Relaxed structures: Cd2SnO4

The crystal structure of Cd2SnO4 was changed from Pbam to Imma or Fd-3m. The composition was held, and the atoms and the lattice relaxed within each structure's symmetry.

Cd2SnO4 (Pbam), relaxed in PBE (VASP):
{"group": "Pbam", "cell": {"a": 5.662, "b": 10.132, "c": 3.248}, "sites": [["Cd", "4h", 0.0595, 0.3238, 0.5], ["O", "4g", 0.1343, 0.8084, 0], ["O", "4h", 0.2355, 0.0389, 0.5], ["Sn", "2a", 0, 0, 0]]}

Cd2SnO4 (Imma), relaxed in PBE (VASP):
{"group": "Imma", "cell": {"a": 6.529, "b": 6.571, "c": 9.573}, "sites": [["Cd", "4c", 0.25, 0.25, 0.25], ["Cd", "4e", 0, 0.25, 0.86], ["O", "8h", 0, 0.0114, 0.2846], ["O", "8i", 0.2166, 0.25, 0.5003], ["Sn", "4b", 0, 0, 0.5]]}

Cd2SnO4 (Fd-3m), relaxed in PBE (VASP):
{"group": "Fd-3m", "origin": 2, "cell": {"a": 9.33}, "sites": [["Cd", "16d", 0, 0, 0.5], ["O", "32e", 0.0008, 0.0008, 0.2492], ["Sn", "8a", 0.125, 0.125, 0.125]]}
